Relaxed structures: ZrPtSi

In ZrPtSi, one Si atom in 8 was replaced by P, Ge or Sb. All runs used one cell of 24 atoms, in which the atoms and the lattice relaxed.

P substituting for Si in ZrPtSi (F-43m), 1 in 8, relaxed in PBEsol (GPAW):
{"group": "F-43m", "cell": {"a": 12.135}, "sites": [["P", "4a", 0, 0, 0], ["Pt", "16e", 0.1246, 0.1246, 0.6246], ["Pt", "16e", 0.1265, 0.1265, 0.1265], ["Si", "4b", 0, 0, 0.5], ["Si", "24g", 0.0012, 0.25, 0.75], ["Zr", "4c", 0.25, 0.25, 0.25], ["Zr", "4d", 0.25, 0.25, 0.75], ["Zr", "24f", 0, 0, 0.2498]]}

Ge substituting for Si in ZrPtSi (F-43m), 1 in 8, relaxed in PBEsol (GPAW):
{"group": "F-43m", "cell": {"a": 12.151}, "sites": [["Ge", "4a", 0, 0, 0], ["Pt", "16e", 0.1249, 0.1249, 0.6249], ["Pt", "16e", 0.1264, 0.1264, 0.1264], ["Si", "4b", 0, 0, 0.5], ["Si", "24g", 0.0001, 0.25, 0.75], ["Zr", "4c", 0.25, 0.25, 0.25], ["Zr", "4d", 0.25, 0.25, 0.75], ["Zr", "24f", 0, 0, 0.2501]]}

Sb substituting for Si in ZrPtSi (F-43m), 1 in 8, relaxed in PBEsol (GPAW):
{"group": "F-43m", "cell": {"a": 12.211}, "sites": [["Pt", "16e", 0.1251, 0.1251, 0.6251], ["Pt", "16e", 0.1283, 0.1283, 0.1283], ["Sb", "4a", 0, 0, 0], ["Si", "4b", 0, 0, 0.5], ["Si", "24g", 0.0003, 0.25, 0.75], ["Zr", "4c", 0.25, 0.25, 0.25], ["Zr", "4d", 0.25, 0.25, 0.75], ["Zr", "24f", 0, 0, 0.2531]]}
